HfZr2In3C6 (Pm)

HfZr2In3C6 was built from ZrInN2 (P2/m; itself made from ZrN by substitution) by replacing N by C, then replacing 33.3% of the Zr by Hf in an ordered pattern.

The geometry is from PBEsol (GPAW, 550 eV cutoff) under symmetry constraints. Values from the machine-learned potential PET-OMAD-S follow a separate relaxation.

Computing times, on virtual CPUs of a shared server
Method | k-points | One run
PBEsol (GPAW) | 6×10×4 | 3.4 min on 6 CPUs
MS2 (VASP) | 6×10×4 | not given
PET-OMAD-S | n/a | under 1 s on 1 CPU
One run is the wall time to compute the 12-atom cell from scratch, at fixed geometry with those k-points, plus any analysis of its bands, orbitals and charges, which differs between methods.

The density of states is a broadened average over interpolated bands, and can be 20% or more from the value at the Fermi level itself. The formation energy's elemental references include diamond-cubic C. The k-mesh alone can make changes of about 3% in the density of states, so its trend here is hardly resolved.

The crystal is monoclinic (Pm). Its primitive cell in extended XYZ format, in Å:
12
Lattice="5.6495 0 0.078 0 3.3812 0 0.1035 0 8.2273" pbc="T T T"
C 5.735 0 8.299
C 2.938 1.691 8.252
C 2.058 0 5.487
C 1.073 1.691 2.71
C 4.689 1.691 5.614
C 3.705 0 2.828
Hf 3.885 0 6.91
Zr 2.879 1.691 4.149
Zr 1.854 0 1.384
In 1.058 1.691 6.837
In 0.056 0 4.119
In 4.691 1.691 1.471

Formation energy (eV/atom): PBEsol gives 0.394, PET-OMAD-S gives 0.378
Volume per atom (Å³): PBEsol gives 13.09, PET-OMAD-S gives 13.10
Bulk modulus (GPa): PET-OMAD-S gives 173
Density of states within 0.4 eV of E_F (states/eV per atom): PBEsol gives 0.45

It has no band gap in PBEsol, and the states at the Fermi level are mainly C p.

At 0 K, PET-OMAD-S finds no imaginary vibration in a supercell of 24 atoms. In PBEsol it is unstable against its elements.